Relaxed structures: Co4GeSi3

In Co4GeSi3, one Co atom in 16 (next to 6 Co, 1 Ge and 6 Si) was replaced by Zn or Pt. All runs used one cell of 32 atoms, in which the atoms and the lattice relaxed.

Zn substituting for Co (next to 6 Co, 1 Ge and 6 Si) in Co4GeSi3 (R3), 1 in 16, relaxed in PBE (GPAW):
{"group": "R3", "cell": {"a": 12.725, "c": 7.892}, "sites": [["Co", "9b", 0.0469, 0.7014, 0.4473], ["Co", "9b", 0.0478, 0.2009, 0.4503], ["Co", "9b", 0.1337, 0.0124, 0.1172], ["Co", "9b", 0.1643, 0.3342, 0.9796], ["Co", "9b", 0.1647, 0.4598, 0.4475], ["Ge", "3a", 0, 0, 0.3376], ["Ge", "9b", 0.0032, 0.5009, 0.3418], ["Si", "9b", 0.0204, 0.3867, 0.886], ["Si", "9b", 0.0227, 0.8805, 0.9013], ["Si", "9b", 0.0311, 0.8116, 0.2199], ["Si", "9b", 0.1835, 0.7254, 0.211], ["Zn", "3a", 0, 0, 0.6566]]}

Pt substituting for Co (next to 6 Co, 1 Ge and 6 Si) in Co4GeSi3 (R3), 1 in 16, relaxed in PBE (GPAW):
{"group": "R3", "cell": {"a": 12.739, "c": 7.889}, "sites": [["Co", "9b", 0.0001, 0.5001, 0.6472], ["Co", "9b", 0.0464, 0.2038, 0.446], ["Co", "9b", 0.0472, 0.7031, 0.4496], ["Co", "9b", 0.1326, 0.0115, 0.1156], ["Co", "9b", 0.1555, 0.4523, 0.4525], ["Ge", "3a", 0, 0, 0.3316], ["Ge", "9b", 0.0029, 0.5012, 0.3428], ["Pt", "3a", 0, 0, 0.6479], ["Si", "9b", 0.0212, 0.8824, 0.8964], ["Si", "9b", 0.0218, 0.3861, 0.8853], ["Si", "9b", 0.031, 0.8116, 0.2207], ["Si", "9b", 0.1851, 0.7274, 0.2176]]}
